Relaxed structures: BiFeO3

Biaxial strain was applied to BiFeO3 in the (0001) plane. Positive strain is tensile. The atoms and the rest of the lattice relaxed, so that the only stress is the imposed one.

BiFeO3 (R3c), -0.75% biaxial strain in the (0001) plane, spin-polarized, relaxed in PBE (VASP):
{"group": "R3c", "cell": {"a": 5.577, "c": 14.092}, "sites": [["Bi", "6a", 0, 0, 0.4991], ["Fe", "6a", 0, 0, 0.2221], ["O", "18b", 0.101, 0.3492, 0.2852]]}

BiFeO3 (R3c), -1.5% biaxial strain in the (0001) plane, spin-polarized, relaxed in PBE (VASP):
{"group": "R3c", "cell": {"a": 5.534, "c": 14.178}, "sites": [["Bi", "6a", 0, 0, 0.499], ["Fe", "6a", 0, 0, 0.2216], ["O", "18b", 0.1011, 0.3489, 0.2855]]}

BiFeO3 (R3c), -2.25% biaxial strain in the (0001) plane, spin-polarized, relaxed in PBE (VASP):
{"group": "R3c", "cell": {"a": 5.492, "c": 14.271}, "sites": [["Bi", "6a", 0, 0, 0.499], ["Fe", "6a", 0, 0, 0.221], ["O", "18b", 0.1012, 0.3487, 0.2857]]}

BiFeO3 (R3c), -2.25% biaxial strain in the (0001) plane, other dimensions held, spin-polarized, relaxed in PBE (VASP):
{"group": "R3c", "cell": {"a": 5.492, "c": 14.015}, "sites": [["Bi", "6a", 0, 0, 0.4966], ["Fe", "6a", 0, 0, 0.2214], ["O", "18b", 0.1012, 0.3494, 0.2863]]}
